Relaxed structures: MgSiO3

The amount of Pb in MgSiO3 was varied, by putting it in place of one Si atom in cells of 30 and 20 atoms. In each cell the atoms and the lattice relaxed.

Pb substituting for Si in MgSiO3 (Cmcm), 16.7% Pb, relaxed in HSE06 (VASP):
{"group": "C2/m", "cell": {"a": 9.284, "b": 8.324, "c": 6.868, "beta": 90.15}, "sites": [["Mg", "4i", 0.2266, 0.5, 0.3002], ["Mg", "8j", 0.2441, 0.1725, 0.2453], ["O", "4i", 0.0944, 0, 0.2775], ["O", "4i", 0.1218, 0.5, 0.9499], ["O", "4i", 0.1223, 0.5, 0.5613], ["O", "8j", 0.0751, 0.3338, 0.2612], ["O", "8j", 0.1212, 0.1654, 0.5671], ["O", "8j", 0.1308, 0.1997, 0.9446], ["Pb", "2a", 0, 0, 0], ["Si", "2c", 0, 0, 0.5], ["Si", "4g", 0, 0.3436, 0], ["Si", "4h", 0, 0.3312, 0.5]]}

Pb substituting for Si in MgSiO3 (Cmcm), 16.7% Pb, relaxed in PBEsol (VASP):
{"group": "C2/m", "cell": {"a": 9.296, "b": 8.369, "c": 6.877, "beta": 90.39}, "sites": [["Mg", "4i", 0.2276, 0.5, 0.711], ["Mg", "8j", 0.2441, 0.1717, 0.7484], ["O", "4i", 0.0946, 0, 0.7225], ["O", "4i", 0.1234, 0.5, 0.0509], ["O", "4i", 0.1238, 0.5, 0.4416], ["O", "8j", 0.0746, 0.3336, 0.7409], ["O", "8j", 0.1227, 0.1661, 0.4354], ["O", "8j", 0.1329, 0.1994, 0.0578], ["Pb", "2a", 0, 0, 0], ["Si", "2c", 0, 0, 0.5], ["Si", "4g", 0, 0.3429, 0], ["Si", "4h", 0, 0.3319, 0.5]]}

Pb substituting for Si in MgSiO3 (Cmcm), 16.7% Pb, relaxed in r2SCAN (VASP):
{"group": "C2/m", "cell": {"a": 9.281, "b": 8.347, "c": 6.878, "beta": 90.06}, "sites": [["Mg", "4i", 0.2274, 0.5, 0.702], ["Mg", "8j", 0.2443, 0.1722, 0.7527], ["O", "4i", 0.095, 0, 0.7218], ["O", "4i", 0.1223, 0.5, 0.0508], ["O", "4i", 0.123, 0.5, 0.4393], ["O", "8j", 0.0755, 0.3338, 0.7391], ["O", "8j", 0.1219, 0.1656, 0.4333], ["O", "8j", 0.1317, 0.2003, 0.0564], ["Pb", "2a", 0, 0, 0], ["Si", "2c", 0, 0, 0.5], ["Si", "4g", 0, 0.3435, 0], ["Si", "4h", 0, 0.3314, 0.5]]}

Pb substituting for Si in MgSiO3 (Cmcm), 25% Pb, relaxed in HSE06 (VASP):
{"group": "P-1", "cell": {"a": 5.65, "b": 5.777, "c": 7.041, "alpha": 105.92, "beta": 105.73, "gamma": 105.19}, "sites": [["Mg", "2i", 0.0618, 0.607, 0.2458], ["Mg", "2i", 0.4026, 0.9535, 0.7535], ["O", "2i", 0.0143, 0.739, 0.7062], ["O", "2i", 0.2405, 0.5532, 0.0347], ["O", "2i", 0.2433, 0.9845, 0.3085], ["O", "2i", 0.2737, 0.2862, 0.6933], ["O", "2i", 0.3782, 0.6278, 0.5045], ["O", "2i", 0.3964, 0.1893, 0.0349], ["Pb", "1a", 0, 0, 0], ["Si", "1e", 0.5, 0.5, 0], ["Si", "2i", 0.2908, 0.296, 0.4667]]}

Pb substituting for Si in MgSiO3 (Cmcm), 25% Pb, relaxed in PBEsol (VASP):
{"group": "P-1", "cell": {"a": 5.676, "b": 5.776, "c": 7.051, "alpha": 105.76, "beta": 105.69, "gamma": 105.13}, "sites": [["Mg", "2i", 0.0597, 0.6064, 0.2471], ["Mg", "2i", 0.4028, 0.9558, 0.7513], ["O", "2i", 0.0177, 0.739, 0.7016], ["O", "2i", 0.2396, 0.5554, 0.0357], ["O", "2i", 0.2458, 0.9842, 0.3131], ["O", "2i", 0.2743, 0.2867, 0.6968], ["O", "2i", 0.3769, 0.6277, 0.5022], ["O", "2i", 0.402, 0.1911, 0.0371], ["Pb", "1a", 0, 0, 0], ["Si", "1e", 0.5, 0.5, 0], ["Si", "2i", 0.2904, 0.2964, 0.4681]]}

Pb substituting for Si in MgSiO3 (Cmcm), 25% Pb, relaxed in r2SCAN (VASP):
{"group": "P-1", "cell": {"a": 5.66, "b": 5.763, "c": 7.045, "alpha": 105.7, "beta": 105.69, "gamma": 105.15}, "sites": [["Mg", "2i", 0.0612, 0.6069, 0.2467], ["Mg", "2i", 0.4013, 0.9528, 0.7512], ["O", "2i", 0.0163, 0.7387, 0.7025], ["O", "2i", 0.2386, 0.5505, 0.035], ["O", "2i", 0.2457, 0.9843, 0.3119], ["O", "2i", 0.2739, 0.2857, 0.6947], ["O", "2i", 0.3774, 0.6275, 0.5029], ["O", "2i", 0.4027, 0.1905, 0.0361], ["Pb", "1a", 0, 0, 0], ["Si", "1e", 0.5, 0.5, 0], ["Si", "2i", 0.2906, 0.296, 0.4678]]}
